Relaxed structures: BaCu3O4

Biaxial strain was applied to BaCu3O4 in the (001) plane. Positive strain is tensile. The atoms and the rest of the lattice relaxed, so that the only stress is the imposed one.

BaCu3O4 (Cmmm), relaxed in LDA (VASP):
{"group": "Cmmm", "cell": {"a": 5.42, "b": 10.848, "c": 3.859}, "sites": [["Ba", "2d", 0, 0, 0.5], ["Cu", "2b", 0, 0.5, 0], ["Cu", "4i", 0, 0.2468, 0], ["O", "8p", 0.2441, 0.371, 0]]}

BaCu3O4 (Cmmm), relaxed in PBE (SIESTA):
{"group": "Cmmm", "cell": {"a": 5.572, "b": 11.146, "c": 3.991}, "sites": [["Ba", "2d", 0, 0, 0.5], ["Cu", "2b", 0, 0.5, 0], ["Cu", "4i", 0, 0.2485, 0], ["O", "8p", 0.2467, 0.3716, 0]]}

BaCu3O4 (Cmmm), +1% biaxial strain in the (001) plane, relaxed in LDA (VASP):
{"group": "Cmmm", "cell": {"a": 5.474, "b": 10.957, "c": 3.813}, "sites": [["Ba", "2d", 0, 0, 0.5], ["Cu", "2b", 0, 0.5, 0], ["Cu", "4i", 0, 0.2465, 0], ["O", "8p", 0.2425, 0.37, 0]]}

BaCu3O4 (Cmmm), +1% biaxial strain in the (001) plane, relaxed in PBE (SIESTA):
{"group": "Cmmm", "cell": {"a": 5.628, "b": 11.258, "c": 3.954}, "sites": [["Ba", "2d", 0, 0, 0.5], ["Cu", "2b", 0, 0.5, 0], ["Cu", "4i", 0, 0.2484, 0], ["O", "8p", 0.2454, 0.3707, 0]]}

BaCu3O4 (Cmmm), +2% biaxial strain in the (001) plane, relaxed in LDA (VASP):
{"group": "Cmmm", "cell": {"a": 5.528, "b": 11.065, "c": 3.768}, "sites": [["Ba", "2d", 0, 0, 0.5], ["Cu", "2b", 0, 0.5, 0], ["Cu", "4i", 0, 0.2464, 0], ["O", "8p", 0.2412, 0.3691, 0]]}

BaCu3O4 (Cmmm), +2% biaxial strain in the (001) plane, relaxed in PBE (SIESTA):
{"group": "Cmmm", "cell": {"a": 5.683, "b": 11.369, "c": 3.917}, "sites": [["Ba", "2d", 0, 0, 0.5], ["Cu", "2b", 0, 0.5, 0], ["Cu", "4i", 0, 0.2483, 0], ["O", "8p", 0.2442, 0.3699, 0]]}

BaCu3O4 (Cmmm), +3% biaxial strain in the (001) plane, relaxed in LDA (VASP):
{"group": "Cmmm", "cell": {"a": 5.582, "b": 11.174, "c": 3.724}, "sites": [["Ba", "2d", 0, 0, 0.5], ["Cu", "2b", 0, 0.5, 0], ["Cu", "4i", 0, 0.2465, 0], ["O", "8p", 0.2402, 0.3681, 0]]}

BaCu3O4 (Cmmm), +3% biaxial strain in the (001) plane, relaxed in PBE (SIESTA):
{"group": "Cmmm", "cell": {"a": 5.739, "b": 11.481, "c": 3.879}, "sites": [["Ba", "2d", 0, 0, 0.5], ["Cu", "2b", 0, 0.5, 0], ["Cu", "4i", 0, 0.2485, 0], ["O", "8p", 0.2433, 0.3691, 0]]}

BaCu3O4 (Cmmm), +3% biaxial strain in the (001) plane, other dimensions held, relaxed in LDA (VASP):
{"group": "Cmmm", "cell": {"a": 5.582, "b": 11.174, "c": 3.86}, "sites": [["Ba", "2d", 0, 0, 0.5], ["Cu", "2b", 0, 0.5, 0], ["Cu", "4i", 0, 0.2463, 0], ["O", "8p", 0.2406, 0.3686, 0]]}

BaCu3O4 (Cmmm), +3% biaxial strain in the (001) plane, other dimensions held, relaxed in PBE (SIESTA):
{"group": "Cmmm", "cell": {"a": 5.739, "b": 11.481, "c": 3.991}, "sites": [["Ba", "2d", 0, 0, 0.5], ["Cu", "2b", 0, 0.5, 0], ["Cu", "4i", 0, 0.2483, 0], ["O", "8p", 0.2436, 0.3694, 0]]}
